Computed properties of Ru2PtRh (I-4m2)

Ru2PtRh was derived from Ru2IrRh (I-4m2; itself made from Ir by substitution) by replacing Ir by Pt.

The geometry is from PBEsol (420 eV cutoff) under symmetry constraints. Values from the machine-learned potential PET-OMAD-S follow a separate relaxation.

Computing times, on virtual CPUs of a shared Intel Xeon (Granite Rapids) server
Method | k-points | One run
PBEsol | 14×14×14 | 2.8 min on 1 CPU
r2SCAN | 14×14×14 | 2.4 min on 1 CPU
PET-OMAD-S | n/a | under 1 s on 1 CPU
One run is the wall time to compute the 4-atom cell from scratch, at fixed geometry with those k-points, plus any analysis of its bands, orbitals and charges, which differs between methods.

The plasma energy is the unscreened one, from the bands' slopes on the Fermi surface, which was sampled on a fine grid of its own, and not on the k-mesh. It is not the plasmon's energy, which is shifted by transitions between bands. Among metals that have been measured, Drude fits to optical data mostly come within 10% of such values for simple and noble metals. They are up to about 40% lower for transition metals and their compounds, and lower still for strongly correlated ones. The mean over directions is a root mean square. Spin-orbit coupling can matter with Pt: in tests on metals with 5d elements, it lowered the plasma energy by 5% typically and 17% at most. The resistivity is only the part that phonons cause in a perfect, ordered crystal, by the Boltzmann equation with harmonic phonons and no thermal expansion. In tests, half of 39 compounds measured 1.2 to 2 times PBEsol's, in part from their defects. A third measured more, carbides often several times as much, and a few somewhat less. Spin-orbit coupling is left out, and can matter with Pt: in tests with Ta, W, Re, Ir and Pt, leaving it out put the resistivity 4 to 36% low. The mean over directions is the inverse of the mean conductivity, and is near a polycrystal's value.

The crystal is tetragonal, I-4m2 (No. 119), with a = 3.801 Å, c = 7.619 Å. Its sites are Ru 2a (0, 0, 0), 2d (1/2, 0, 1/4); Rh 2b (0, 0, 1/2); Pt 2c (0, 1/2, 1/4).

At 0 K, PBEsol finds no imaginary vibration in a supercell of 108 atoms. In PBEsol it is unstable against its elements.

Property | PBEsol | PET-OMAD-S
Formation energy (eV/atom) | 0.024 | 0.041
Volume per atom (Å³) | 13.76 | 13.75
Resistivity from phonons at 300 K (mean over directions), in μΩ cm | 9.9 | n/a
Drude plasma energy (mean over directions), in eV | 7.93 | n/a

It has no band gap in PBEsol, and the states at the Fermi level are mainly Ru d and Rh d.